Relaxed structures: MoCo2B4

Films of MoCo2B4 with (001) faces were cut to different thicknesses. Each has the bulk's composition, and bare surfaces. The in-plane lattice was held at the bulk's, and all atoms relaxed.

MoCo2B4 (Immm), relaxed in r2SCAN (VASP):
{"group": "Immm", "cell": {"a": 3.013, "b": 3.048, "c": 12.378}, "sites": [["B", "4i", 0, 0, 0.3477], ["B", "4j", 0, 0.5, 0.075], ["Co", "4i", 0, 0, 0.1856], ["Mo", "2b", 0, 0.5, 0.5]]}

The (001) surface of MoCo2B4 (Immm), 6.2 Å film, relaxed in r2SCAN (VASP):
7
Lattice="3.0475 0 0 0 3.0134 0 0 0 17.5814" pbc="T T F"
Co 1.524 1.507 6.57
B 0 0 6.865
B 0 1.507 7.843
Mo 1.524 0 8.791
B 0 1.507 9.739
B 0 0 10.717
Co 1.524 1.507 11.011

The (001) surface of MoCo2B4 (Immm), 12.4 Å film, relaxed in r2SCAN (VASP):
14
Lattice="3.0475 0 0 0 3.0134 0 0 0 23.7585" pbc="T T F"
Co 1.524 1.507 6.578
B 0 0 6.845
B 0 1.507 7.831
Mo 1.524 0 8.79
B 0 1.507 9.707
B 0 0 10.661
Co 1.524 1.507 11.091
Co 0 0 12.668
B 1.524 1.507 13.097
B 1.524 0 14.052
Mo 0 1.507 14.968
B 1.524 0 15.927
B 1.524 1.507 16.913
Co 0 0 17.18

The (001) surface of MoCo2B4 (Immm), 18.5 Å film, relaxed in r2SCAN (VASP):
21
Lattice="3.0475 0 0 0 3.0134 0 0 0 29.9356" pbc="T T F"
Co 1.524 1.507 6.579
B 0 0 6.845
B 0 1.507 7.831
Mo 1.524 0 8.792
B 0 1.507 9.703
B 0 0 10.657
Co 1.524 1.507 11.089
Co 0 0 12.674
B 1.524 1.507 13.082
B 1.524 0 14.04
Mo 0 1.507 14.968
B 1.524 0 15.896
B 1.524 1.507 16.854
Co 0 0 17.261
Co 1.524 1.507 18.847
B 0 0 19.279
B 0 1.507 20.233
Mo 1.524 0 21.144
B 0 1.507 22.104
B 0 0 23.091
Co 1.524 1.507 23.356
